Mg2SnSiAs4 (I-4)

This crystal was modelled from Mg2SnSiN4 (I-4; itself made from MgSiN2 by substitution) by replacing N by As.

Method
The geometry is from PBEsol (Quantum ESPRESSO, 90 Ry cutoff) under symmetry constraints. Single-point runs followed with the hybrid PBE0 (VASP) and SCAN (VASP). Values from the machine-learned potential SevenNet-0 follow a separate relaxation.

Computing times, on virtual CPUs of a shared server
Method | k-points | One run
PBEsol (Quantum ESPRESSO) | 6×6×6 | 3.6 min on 8 CPUs
SCAN (VASP) | 6×6×6 | not given
PBE0 (VASP) | 3×3×3 | not given
SevenNet-0 | n/a | under 1 s on 1 CPU
One run is the wall time to compute the 8-atom cell from scratch, at fixed geometry with those k-points, plus any analysis of its bands, orbitals and charges, which differs between methods.

Properties
Property | Method and value
Band gap (eV) | PBEsol gives 1.03, PBE0 gives 2.51, SCAN gives 1.47
Formation energy (eV/atom) | PBEsol gives −0.277, SevenNet-0 gives −0.317
Volume per atom (Å³) | PBEsol gives 25.39, SevenNet-0 gives 26.30
Bulk modulus (GPa) | SevenNet-0 gives 46

In PBEsol the gap is direct; the valence edge is mainly As p.

Stability
At 0 K, SevenNet-0 finds no imaginary vibration in a supercell of 64 atoms.

Structure
The crystal is tetragonal (I-4). Its primitive cell in POSCAR format:
Mg2SnSiAs4
1.0
-2.9982 2.9982 5.6482
2.9982 -2.9982 5.6482
2.9982 2.9982 -5.6482
As Mg Si Sn
4 2 1 1
Direct
0.6158 0.6134 0.4616
0.3866 0.8483 0.0024
0.1517 0.1541 0.5384
0.8459 0.3842 0.9976
0 0 0
0.75 0.25 0.5
0.5 0.5 0
0.25 0.75 0.5

Mg has 4 As at 2.60 to 2.63 Å; Si has 4 As at 2.36 Å; Sn has 4 As at 2.62 Å.